Crystal record: NbMn7O12 (Cm)

The starting structure is that of BiMn7O12 (Cm), with Bi replaced by Nb.

VASP relaxed the atoms and the lattice in PBE+U, with PBE PAW potentials (O, Mn_pv, Nb_pv), a 520 eV cutoff, Gaussian smearing of 0.05 eV, U = 3.9 eV on Mn d and 4×4×4 k-points along the computed cell's own vectors. r2SCAN was run once at that geometry, with no U, from the same starting spins. The spins are collinear and spin–orbit coupling is left out, so no moment has an orbital part. An atom's moment is the part within a sphere round it, so the atoms' moments needn't add up to the cell's. In a test, such moments on V to Ni lay typically 0.2 to 0.4 μB from measured ordered moments. In a test, a search of spin orders like the one below ended with antiparallel spins for three in four known antiferromagnets, and with parallel ones for seven in eight ferromagnets.

Computing times, on virtual CPUs of a shared server
Method | k-points | Work | Runs | Total CPU time
PBE+U (VASP) | 4×4×4 | 1 cell of 20 atoms, relaxed | 5 | 2.9 h
r2SCAN (VASP) | 4×4×4 | 1 cell of 20 atoms, fixed geometry | 1 | 76 min
A total includes any relaxation, mostly from another method's geometry, and further runs for band edges, spin states, other properties or references, whose cells and meshes can differ.

The atoms moved far, or the cell changed much in shape, as it relaxed. So its bonds may not be those of the starting structure. The PBE+U formation energy is against the pure elements, each relaxed by the same method but with no U on Mn. It includes the fitted corrections of Wang et al. (2021) that the Materials Project uses: −0.687 eV for each O and −1.668 eV for each Mn. In a test on known compounds, such values lay typically 0.05 eV per atom from measured enthalpies, and over 0.18 in one case of ten. It doesn't show whether the crystal is stable against other compounds.

Net spin moment of the 20-atom cell: PBE+U gives 30.00 μB, r2SCAN gives 29.99 μB
Formation energy: PBE+U gives −2.122 eV/atom
Volume: PBE+U gives 11.30 Å³ per atom

In PBE+U the state given has parallel spins, and a gap at the computed k-points. Its spins started with sizes of 5 μB on Mn and 0.6 μB on Nb. The crystal was first relaxed from a start with parallel spins, and two other patterns of signs were then tried at that geometry. The first state is the one given. The nearest other had antiparallel spins that don't cancel, with a net moment of 2.00 μB for this cell, and lay 4 meV per atom of Mn above it. So small a difference leaves the true order open. The relaxation kept the symmetry of the atoms and their starting spins. Any distortions of under 0.02 Å were then averaged out.

The crystal is monoclinic, Cm (No. 8), with a = 11.213 Å, b = 7.108 Å, c = 7.838 Å, β = 133.6°. These and the sites are of the conventional cell, and the computed one has 20 atoms.

Element | Site | Position | Spin moment in PBE+U (μB) | Spin moment in r2SCAN (μB)
O | 2a | 0.3338, 0, 0.5826 | −0.02 | 0.05
O | 2a | 0.3608, 0, 0.0525 | −0.04 | 0.02
O | 2a | 0.7548, 0, 0.4286 | 0.02 | 0.09
O | 2a | 0.6950, 0, 0.9700 | −0.03 | 0.04
O | 4b | 0.1167, 0.1907, 0.1393 | 0.01 | 0.05
O | 4b | 0.0444, 0.1763, 0.7474 | −0.04 | 0.00
O | 4b | 0.2943, 0.3139, 0.7614 | 0.00 | 0.05
O | 4b | 0.4794, 0.2861, 0.3525 | −0.02 | 0.05
Mn | 2a | 0.5358, 0, 0.5831 | 4.67 | 4.60
Mn | 2a | 0.5100, 0, 0.9805 | 4.62 | 4.53
Mn | 2a | 0.9867, 0, 0.5116 | 3.90 | 3.77
Mn | 4b | 0.2128, 0.2373, 0.4561 | 3.94 | 3.80
Mn | 4b | 0.2793, 0.2446, 0.0267 | 3.93 | 3.81
Nb | 2a | 0.9760, 0, 0.8826 | 0.10 | 0.12